Cu7Al2Ga2 (P-6m2)

Cu7Al2Ga2 was built from Ni7Al2Si2 (P-6m2; itself made from Ni7Ga2Ge2 by substitution) by replacing Si by Ga, then replacing Ni by Cu.

How was it computed?
We optimised the atoms and lattice with plane-wave PBE in VASP, keeping the symmetry. For comparison we relaxed it with the machine-learned potential MACE-MPA-0.

Computing times, on virtual CPUs of a shared server
Method | k-points | One run
PBE (VASP) | 10×10×4 | 3.2 min on 2 CPUs
MACE-MPA-0 | n/a | under 1 s on 1 CPU
One run is the wall time to compute the 11-atom cell from scratch, at fixed geometry with those k-points, plus any analysis of its bands, orbitals and charges, which differs between methods.

A machine-learned potential finds that this structure, once disturbed, distorts and gains at least 16 meV per atom. The density of states is a broadened average over interpolated bands, and can be 20% or more from the value at the Fermi level itself.

Where are the atoms?
The crystal is hexagonal (P-6m2). Its primitive cell in extended XYZ format, in Å:
11
Lattice="2.0741 -3.5925 0 2.0741 3.5925 0 0 0 10.0701" pbc="T T T"
Al 2.074 -1.197 0
Al 2.074 -1.197 5.035
Ga 2.074 1.197 2.774
Ga 2.074 1.197 7.296
Cu 0 0 1.257
Cu 0 0 6.259
Cu 0 0 3.811
Cu 0 0 8.813
Cu 2.074 -1.197 2.53
Cu 2.074 -1.197 7.54
Cu 2.074 1.197 0

What does the calculation predict?
Method | Formation energy (eV/atom) | Volume per atom (Å³) | Bulk modulus (GPa) | Density of states within 0.4 eV of E_F (states/eV per atom)
PBE | −0.121 | 13.64 | n/a | 0.22
MACE-MPA-0 | −0.114 | 13.63 | 111 | n/a

It has no band gap in PBE, and the states at the Fermi level are mainly Cu d and Cu p.

What is known of its stability?
At 0 K, MACE-MPA-0 finds it unstable, with imaginary vibration at the zone centre (down to 47i cm⁻¹).